Relaxed structures: Fe2CoNi

Films of Fe2CoNi with (100) faces were cut to different thicknesses. Each has the bulk's composition, and bare surfaces. The in-plane lattice was held at the bulk's, and all atoms relaxed.

Fe2CoNi (I-4m2), spin-polarized, relaxed in PBE (Quantum ESPRESSO):
{"group": "I-4m2", "cell": {"a": 3.521, "c": 7.381}, "sites": [["Co", "2d", 0, 0.5, 0.75], ["Fe", "2b", 0, 0, 0.5], ["Fe", "2c", 0, 0.5, 0.25], ["Ni", "2a", 0, 0, 0]]}

The (100) surface of Fe2CoNi (I-4m2), 3.5 Å film, spin-polarized, relaxed in PBE (Quantum ESPRESSO):
8
Lattice="3.5209 0 0 0 7.3816 0 0 0 14.7581" pbc="T T F"
Fe 0 2.053 6.443
Fe 1.76 7.169 6.418
Ni 1.76 3.818 6.73
Co 0 5.415 6.796
Ni 0 0.127 8.028
Co 1.76 1.724 7.962
Fe 0 3.478 8.34
Fe 1.76 5.743 8.316

The (100) surface of Fe2CoNi (I-4m2), 5.3 Å film, spin-polarized, relaxed in PBE (Quantum ESPRESSO):
12
Lattice="3.5209 0 0 0 7.3816 0 0 0 16.5163" pbc="T T F"
Fe 1.76 7.324 6.448
Fe 0 1.866 6.575
Ni 1.76 3.711 6.59
Co 0 5.551 6.557
Ni 0 0 8.258
Co 1.76 1.791 8.258
Fe 0 3.696 8.258
Fe 1.76 5.59 8.258
Fe 0 1.866 9.941
Ni 1.76 3.711 9.926
Co 0 5.551 9.959
Fe 1.76 7.324 10.068

The (100) surface of Fe2CoNi (I-4m2), 7.0 Å film, spin-polarized, relaxed in PBE (Quantum ESPRESSO):
16
Lattice="3.5209 0 0 0 7.3816 0 0 0 18.2744" pbc="T T F"
Fe 1.76 7.296 6.447
Fe 0 1.86 6.569
Ni 1.76 3.738 6.562
Co 0 5.55 6.584
Co 1.76 1.824 8.202
Fe 0 3.704 8.249
Fe 1.76 5.559 8.29
Ni 0 7.377 8.261
Fe 1.76 0.013 10.025
Fe 0 1.868 9.985
Ni 1.76 3.686 10.014
Co 0 5.515 10.072
Ni 0 0.047 11.713
Co 1.76 1.859 11.69
Fe 1.76 5.551 11.706
Fe 0 3.606 11.827
